Trigonal MnTaNb from first principles

MnTaNb was derived from TiTaNb (P3m1) by replacing Ti by Mn.

Method
Structure relaxed by PBEsol in the program VASP. Also run on that structure: the hybrid HSE06 (VASP). Relaxed separately: the machine-learned potential MACE-MPA-0 and MS1 (VASP).

Computing times, on virtual CPUs of a shared Intel Xeon server
Method | k-points | One run
PBEsol (VASP) | 9×9×13 | not given
MS1 (VASP) | 9×9×13 | not given
HSE06 (VASP) | 8×8×10 | not given
RPA@r2SCAN (VASP) | n/a | not given
MACE-MPA-0 | n/a | under 1 s on 1 CPU
PBEsol+DMFT (w2dynamics) | 20×16×16 | 16 min on 8 CPUs
One run is the wall time to compute the 3-atom cell from scratch, at fixed geometry with those k-points, plus any analysis of its bands, orbitals and charges, which differs between methods. HSE06 (VASP) takes its exact exchange from every second k-point along each axis. The RPA's time for a cell covers about twenty starts of its program, on the primitive cell and several k-meshes, which count as one run. DMFT's k-points and times are for primitive cells, which can have fewer atoms, and one run covers its bands and all the iterations of its loop.

The properties listed below are for a state with no moment on Mn. The formation energy's elemental references include antiferromagnetic fcc Mn. The Fermi velocity is from interpolated bands, which at times puts it 10 to 20% too low. HSE06 tends to make a metal's bands too wide and its moments too large, so a GGA is often nearer to measurement. MS1 is a meta-GGA “made simple”, with one fitted parameter. The density of states is a broadened average over interpolated bands, and can be 20% or more from the value at the Fermi level itself.

Structure
The crystal is trigonal (P3m1). Its primitive cell in extended XYZ format, in Å:
3
Lattice="4.3005 0 0 -2.1503 3.7244 0 0 0 2.841" pbc="T T T"
Mn 0 0 2.787
Nb 2.15 1.241 0.839
Ta 0 2.483 1.88

Properties
Property | PBEsol | HSE06 | MACE-MPA-0 | MS1
Formation energy (eV/atom) | 0.032 | n/a | 0.046 | 0.094
Volume per atom (Å³) | 15.17 | n/a | 15.55 | 15.38
Bulk modulus (GPa) | 216 | n/a | 188 | n/a
Density of states at E_F (states/eV per atom) | 0.74 | 0.44 | n/a | 0.70
Shear modulus (GPa) | 77 | n/a | 51 | n/a
Debye temperature from elasticity (K) | 342 | n/a | 280 | n/a
Highest phonon at Γ (cm⁻¹) | 234 | n/a | 201 | n/a
Mean Fermi velocity (10⁵ m/s) | 4.4 | 6.6 | n/a | 4.6

It has no band gap in PBEsol, and the states at the Fermi level are mainly Mn d, Nb d and Ta d. It has none in HSE06 either. Dynamical mean-field theory (PBEsol+DMFT in w2dynamics; U = 6 eV and J = 0.76 eV on Mn d; U = 3 eV and J = 0.48 eV on Nb d) describes the paramagnet at 600 K. Such results depend on U and J. The paramagnet is a Fermi liquid. It has a mass enhancement of 1.2 and no large unscreened d moment.

Stability
At 0 K, PBEsol finds no imaginary vibration at the zone centre. In PBEsol it is unstable against its elements. The RPA's numerical error is about 5 meV per atom in a crystal with a clear gap and 15 in one without, or at times three times that, so it doesn't resolve smaller differences. Its formation energies count from magnetic elements whose own energies can be 0.1 to 0.2 eV per atom off. In RPA@r2SCAN (VASP), at the PBEsol geometry and so with some strain energy, this crystal's formation energy from the elements is 0.024 eV/atom.